Relaxed structures: Ni8Ge3Si

Hydrostatic pressure was applied to Ni8Ge3Si. The atoms and the lattice relaxed at each pressure.

Ni8Ge3Si (Imm2), unstable to distortion according to a learned potential, relaxed in PBEsol (VASP):
{"group": "Imm2", "cell": {"a": 3.946, "b": 9.983, "c": 6.844}, "sites": [["Ge", "2b", 0, 0.5, 0.6648], ["Ge", "4d", 0, 0.2494, 0.3333], ["Ni", "2a", 0, 0, 0.3399], ["Ni", "2b", 0, 0.5, 0.3273], ["Ni", "4d", 0, 0.1241, 0.9994], ["Ni", "4d", 0, 0.2416, 0.6665], ["Ni", "4d", 0, 0.3763, 0.0004], ["Si", "2a", 0, 0, 0.6686]]}

Ni8Ge3Si (Imm2), at 3 GPa, relaxed in PBEsol (VASP):
{"group": "Imm2", "cell": {"a": 3.93, "b": 9.924, "c": 6.816}, "sites": [["Ge", "2b", 0, 0.5, 0.6649], ["Ge", "4d", 0, 0.2494, 0.3333], ["Ni", "2a", 0, 0, 0.3399], ["Ni", "2b", 0, 0.5, 0.3274], ["Ni", "4d", 0, 0.1242, 0.9992], ["Ni", "4d", 0, 0.2423, 0.6665], ["Ni", "4d", 0, 0.3763, 0.0006], ["Si", "2a", 0, 0, 0.6686]]}

Ni8Ge3Si (Imm2), at 6 GPa, relaxed in PBEsol (VASP):
{"group": "Imm2", "cell": {"a": 3.915, "b": 9.869, "c": 6.789}, "sites": [["Ge", "2b", 0, 0.5, 0.6649], ["Ge", "4d", 0, 0.2495, 0.3333], ["Ni", "2a", 0, 0, 0.3399], ["Ni", "2b", 0, 0.5, 0.3275], ["Ni", "4d", 0, 0.1242, 0.9991], ["Ni", "4d", 0, 0.2427, 0.6665], ["Ni", "4d", 0, 0.3762, 0.0007], ["Si", "2a", 0, 0, 0.6686]]}

Ni8Ge3Si (Imm2), at 12 GPa, relaxed in PBEsol (VASP):
{"group": "Imm2", "cell": {"a": 3.887, "b": 9.772, "c": 6.74}, "sites": [["Ge", "2b", 0, 0.5, 0.665], ["Ge", "4d", 0, 0.2495, 0.3332], ["Ni", "2a", 0, 0, 0.3398], ["Ni", "2b", 0, 0.5, 0.3276], ["Ni", "4d", 0, 0.1242, 0.999], ["Ni", "4d", 0, 0.2434, 0.6665], ["Ni", "4d", 0, 0.3761, 0.0008], ["Si", "2a", 0, 0, 0.6686]]}

Ni8Ge3Si (Imm2), at 12 GPa, relaxed in r2SCAN (VASP):
{"group": "Imm2", "cell": {"a": 3.891, "b": 9.817, "c": 6.748}, "sites": [["Ge", "2b", 0, 0.5, 0.665], ["Ge", "4d", 0, 0.2494, 0.3333], ["Ni", "2a", 0, 0, 0.3396], ["Ni", "2b", 0, 0.5, 0.3277], ["Ni", "4d", 0, 0.1242, 0.9991], ["Ni", "4d", 0, 0.2421, 0.6665], ["Ni", "4d", 0, 0.3764, 0.0008], ["Si", "2a", 0, 0, 0.6686]]}
